Relaxed structures: In2GaAlO6

In In2GaAlO6, one Ga atom in 4 was replaced by Zn, Ge or Sn. All runs used one cell of 40 atoms, in which the atoms and the lattice relaxed.

Zn substituting for Ga in In2GaAlO6 (R3), 1 in 4, spin-polarized, relaxed in PBE (VASP):
{"group": "R3", "cell": {"a": 10.552, "c": 13.876}, "sites": [["Al", "3a", 0, 0, 0.3512], ["Al", "9b", 0.1666, 0.3353, 0.6841], ["Ga", "9b", 0.1661, 0.3337, 0.1879], ["In", "3a", 0, 0, 0.1338], ["In", "3a", 0, 0, 0.6408], ["In", "9b", 0.1664, 0.8323, 0.4671], ["In", "9b", 0.1673, 0.3346, 0.97], ["O", "9b", 0.0031, 0.3093, 0.0872], ["O", "9b", 0.0036, 0.8099, 0.0848], ["O", "9b", 0.0102, 0.1966, 0.5891], ["O", "9b", 0.0104, 0.6966, 0.5873], ["O", "9b", 0.0211, 0.1554, 0.2557], ["O", "9b", 0.0252, 0.8563, 0.7489], ["O", "9b", 0.1693, 0.1419, 0.4186], ["O", "9b", 0.181, 0.4806, 0.591], ["Zn", "3a", 0, 0, 0.8592]]}

Ge substituting for Ga in In2GaAlO6 (R3), 1 in 4, relaxed in PBE (VASP):
{"group": "R3", "cell": {"a": 10.567, "c": 13.784}, "sites": [["Al", "3a", 0, 0, 0.3513], ["Al", "9b", 0.0026, 0.5028, 0.3527], ["Ga", "9b", 0.0016, 0.5019, 0.8559], ["Ge", "3a", 0, 0, 0.8499], ["In", "3a", 0, 0, 0.1328], ["In", "3a", 0, 0, 0.6279], ["In", "9b", 0.0033, 0.4999, 0.1318], ["In", "9b", 0.1663, 0.833, 0.9695], ["O", "9b", 0.0011, 0.806, 0.0868], ["O", "9b", 0.0012, 0.3049, 0.0849], ["O", "9b", 0.0126, 0.2024, 0.5899], ["O", "9b", 0.0128, 0.7011, 0.5912], ["O", "9b", 0.0214, 0.1554, 0.257], ["O", "9b", 0.0214, 0.8639, 0.7538], ["O", "9b", 0.1691, 0.0278, 0.918], ["O", "9b", 0.1693, 0.1394, 0.4211]]}
